Relaxed structures: CoAl

Biaxial strain was applied to CoAl in the (001) plane. Positive strain is tensile. The atoms and the rest of the lattice relaxed, so that the only stress is the imposed one.

CoAl (Pm-3m), -1.6% biaxial strain in the (001) plane, relaxed in PBEsol (our DFT code):
{"group": "P4/mmm", "cell": {"a": 2.778, "c": 2.87}, "sites": [["Al", "1a", 0, 0, 0], ["Co", "1d", 0.5, 0.5, 0.5]]}

CoAl (Pm-3m), -1.6% biaxial strain in the (001) plane, relaxed in PBE (VASP):
{"group": "P4/mmm", "cell": {"a": 2.805, "c": 2.9}, "sites": [["Al", "1a", 0, 0, 0], ["Co", "1d", 0.5, 0.5, 0.5]]}

CoAl (Pm-3m), -1.6% biaxial strain in the (001) plane, relaxed in r2SCAN (our DFT code):
{"group": "P4/mmm", "cell": {"a": 2.778, "c": 2.862}, "sites": [["Al", "1a", 0, 0, 0], ["Co", "1d", 0.5, 0.5, 0.5]]}

CoAl (Pm-3m), -0.8% biaxial strain in the (001) plane, relaxed in PBEsol (our DFT code):
{"group": "P4/mmm", "cell": {"a": 2.8, "c": 2.844}, "sites": [["Al", "1a", 0, 0, 0], ["Co", "1d", 0.5, 0.5, 0.5]]}

CoAl (Pm-3m), -0.8% biaxial strain in the (001) plane, relaxed in PBE (VASP):
{"group": "P4/mmm", "cell": {"a": 2.828, "c": 2.874}, "sites": [["Al", "1a", 0, 0, 0], ["Co", "1d", 0.5, 0.5, 0.5]]}

CoAl (Pm-3m), -0.8% biaxial strain in the (001) plane, relaxed in r2SCAN (our DFT code):
{"group": "P4/mmm", "cell": {"a": 2.8, "c": 2.841}, "sites": [["Al", "1a", 0, 0, 0], ["Co", "1d", 0.5, 0.5, 0.5]]}

CoAl (Pm-3m), +0.8% biaxial strain in the (001) plane, relaxed in PBEsol (our DFT code):
{"group": "P4/mmm", "cell": {"a": 2.845, "c": 2.805}, "sites": [["Al", "1a", 0, 0, 0], ["Co", "1d", 0.5, 0.5, 0.5]]}

CoAl (Pm-3m), +0.8% biaxial strain in the (001) plane, relaxed in PBE (VASP):
{"group": "P4/mmm", "cell": {"a": 2.874, "c": 2.832}, "sites": [["Al", "1a", 0, 0, 0], ["Co", "1d", 0.5, 0.5, 0.5]]}

CoAl (Pm-3m), +0.8% biaxial strain in the (001) plane, relaxed in r2SCAN (our DFT code):
{"group": "P4/mmm", "cell": {"a": 2.846, "c": 2.808}, "sites": [["Al", "1a", 0, 0, 0], ["Co", "1d", 0.5, 0.5, 0.5]]}

CoAl (Pm-3m), +1.6% biaxial strain in the (001) plane, relaxed in PBEsol (our DFT code):
{"group": "P4/mmm", "cell": {"a": 2.868, "c": 2.789}, "sites": [["Al", "1a", 0, 0, 0], ["Co", "1d", 0.5, 0.5, 0.5]]}

CoAl (Pm-3m), +1.6% biaxial strain in the (001) plane, relaxed in PBE (VASP):
{"group": "P4/mmm", "cell": {"a": 2.897, "c": 2.816}, "sites": [["Al", "1a", 0, 0, 0], ["Co", "1d", 0.5, 0.5, 0.5]]}

CoAl (Pm-3m), +1.6% biaxial strain in the (001) plane, relaxed in r2SCAN (our DFT code):
{"group": "P4/mmm", "cell": {"a": 2.868, "c": 2.794}, "sites": [["Al", "1a", 0, 0, 0], ["Co", "1d", 0.5, 0.5, 0.5]]}

CoAl (Pm-3m), +1.6% biaxial strain in the (001) plane, other dimensions held, relaxed in PBEsol (our DFT code):
{"group": "P4/mmm", "cell": {"a": 2.868, "c": 2.823}, "sites": [["Al", "1a", 0, 0, 0], ["Co", "1d", 0.5, 0.5, 0.5]]}

CoAl (Pm-3m), +1.6% biaxial strain in the (001) plane, other dimensions held, relaxed in PBE (VASP):
{"group": "P4/mmm", "cell": {"a": 2.897, "c": 2.851}, "sites": [["Al", "1a", 0, 0, 0], ["Co", "1d", 0.5, 0.5, 0.5]]}

CoAl (Pm-3m), +1.6% biaxial strain in the (001) plane, other dimensions held, relaxed in r2SCAN (our DFT code):
{"group": "P4/mmm", "cell": {"a": 2.868, "c": 2.823}, "sites": [["Al", "1a", 0, 0, 0], ["Co", "1d", 0.5, 0.5, 0.5]]}
